Relaxed structures: Mn3Ge

A uniaxial stress strained Mn3Ge along [0001]. Positive strain is tensile. The atoms and the rest of the lattice relaxed, so that the only stress is the imposed one.

Mn3Ge (P63/mmc), -0.75% uniaxial strain along [0001], spin-polarized, relaxed in HSE06:
{"group": "P6_3/mmc", "cell": {"a": 5.782, "c": 4.55}, "sites": [["Ge", "2d", "1/3", "2/3", 0.75], ["Mn", "6h", 0.1675, 0.335, 0.25]]}

Mn3Ge (P63/mmc), -1.5% uniaxial strain along [0001], spin-polarized, relaxed in r2SCAN:
{"group": "P6_3/mmc", "cell": {"a": 5.466, "c": 4.317}, "sites": [["Ge", "2d", "1/3", "2/3", 0.75], ["Mn", "6h", 0.1689, 0.3377, 0.25]]}

Mn3Ge (P63/mmc), -1.5% uniaxial strain along [0001], spin-polarized, relaxed in PBEsol:
{"group": "P6_3/mmc", "cell": {"a": 5.104, "c": 4.043}, "sites": [["Ge", "2d", "1/3", "2/3", 0.75], ["Mn", "6h", 0.1609, 0.3219, 0.25]]}

Mn3Ge (P63/mmc), -1.5% uniaxial strain along [0001], spin-polarized, relaxed in HSE06:
{"group": "P6_3/mmc", "cell": {"a": 5.789, "c": 4.516}, "sites": [["Ge", "2d", "1/3", "2/3", 0.75], ["Mn", "6h", 0.1675, 0.3351, 0.25]]}

Mn3Ge (P63/mmc), -2.25% uniaxial strain along [0001], spin-polarized, relaxed in r2SCAN:
{"group": "P6_3/mmc", "cell": {"a": 5.474, "c": 4.285}, "sites": [["Ge", "2d", "1/3", "2/3", 0.75], ["Mn", "6h", 0.1689, 0.3379, 0.25]]}

Mn3Ge (P63/mmc), -2.25% uniaxial strain along [0001], spin-polarized, relaxed in PBEsol:
{"group": "P6_3/mmc", "cell": {"a": 5.115, "c": 4.012}, "sites": [["Ge", "2d", "1/3", "2/3", 0.75], ["Mn", "6h", 0.1609, 0.3218, 0.25]]}

Mn3Ge (P63/mmc), -2.25% uniaxial strain along [0001], spin-polarized, relaxed in HISS (doubtful):
{"group": "P6_3/mmc", "cell": {"a": 5.826, "c": 4.617}, "sites": [["Ge", "2d", "1/3", "2/3", 0.75], ["Mn", "6h", 0.1678, 0.3356, 0.25]]}

Mn3Ge (P63/mmc), -2.25% uniaxial strain along [0001], spin-polarized, relaxed in HSE06:
{"group": "P6_3/mmc", "cell": {"a": 5.798, "c": 4.481}, "sites": [["Ge", "2d", "1/3", "2/3", 0.75], ["Mn", "6h", 0.1676, 0.3352, 0.25]]}

Mn3Ge (P63/mmc), -2.25% uniaxial strain along [0001], other dimensions held, spin-polarized, relaxed in r2SCAN:
{"group": "P6_3/mmc", "cell": {"a": 5.453, "c": 4.285}, "sites": [["Ge", "2d", "1/3", "2/3", 0.75], ["Mn", "6h", 0.1689, 0.3379, 0.25]]}

Mn3Ge (P63/mmc), -2.25% uniaxial strain along [0001], other dimensions held, spin-polarized, relaxed in PBEsol:
{"group": "P6_3/mmc", "cell": {"a": 5.085, "c": 4.012}, "sites": [["Ge", "2d", "1/3", "2/3", 0.75], ["Mn", "6h", 0.1611, 0.3223, 0.25]]}

Mn3Ge (P63/mmc), -2.25% uniaxial strain along [0001], other dimensions held, spin-polarized, relaxed in HSE06:
{"group": "P6_3/mmc", "cell": {"a": 5.771, "c": 4.481}, "sites": [["Ge", "2d", "1/3", "2/3", 0.75], ["Mn", "6h", 0.1676, 0.3353, 0.25]]}
